Relaxed structures: CsLaNF

A uniaxial stress strained CsLaNF along [11-20]. Positive strain is tensile. Indices refer to the conventional cell of the ordered crystal (R3m). The atoms and the rest of the lattice relaxed, so that the only stress is the imposed one.

CsLaNF (R3m), -3% uniaxial strain along [11-20], relaxed in PBE (VASP):
{"group": "Cm", "cell": {"a": 6.754, "b": 3.739, "c": 7.57, "beta": 107.64}, "sites": [["Cs", "2a", 0.0076, 0, 0.0022], ["F", "2a", 0.229, 0, 0.6998], ["La", "2a", 0.4889, 0, 0.4639], ["N", "2a", 0.2745, 0.5, 0.3342]]}

CsLaNF (R3m), -1.5% uniaxial strain along [11-20], relaxed in PBE (VASP):
{"group": "Cm", "cell": {"a": 6.715, "b": 3.797, "c": 7.538, "beta": 107.44}, "sites": [["Cs", "2a", 0.0039, 0, 0.0017], ["F", "2a", 0.231, 0, 0.6993], ["La", "2a", 0.4885, 0, 0.4639], ["N", "2a", 0.2766, 0.5, 0.335]]}

CsLaNF (R3m), +1.5% uniaxial strain along [11-20], relaxed in PBE (VASP):
{"group": "Cm", "cell": {"a": 6.639, "b": 3.913, "c": 7.478, "beta": 107.02}, "sites": [["Cs", "2a", 0.4967, 0.5, 0.9998], ["F", "2a", 0.2355, 0, 0.6998], ["La", "2a", 0.4872, 0, 0.4634], ["N", "2a", 0.2806, 0.5, 0.337]]}

CsLaNF (R3m), +3% uniaxial strain along [11-20], relaxed in PBE (VASP):
{"group": "Cm", "cell": {"a": 6.601, "b": 3.971, "c": 7.45, "beta": 106.79}, "sites": [["Cs", "2a", 0.4927, 0.5, 0.9983], ["F", "2a", 0.2386, 0, 0.7008], ["La", "2a", 0.4862, 0, 0.4627], ["N", "2a", 0.2825, 0.5, 0.3381]]}

CsLaNF (R3m), +3% uniaxial strain along [11-20], other dimensions held, relaxed in PBE (VASP):
{"group": "Cm", "cell": {"a": 6.677, "b": 3.971, "c": 7.507, "beta": 107.24}, "sites": [["Cs", "2a", 0.4948, 0.5, 0.9982], ["F", "2a", 0.238, 0, 0.7003], ["La", "2a", 0.4862, 0, 0.4622], ["N", "2a", 0.281, 0.5, 0.3394]]}
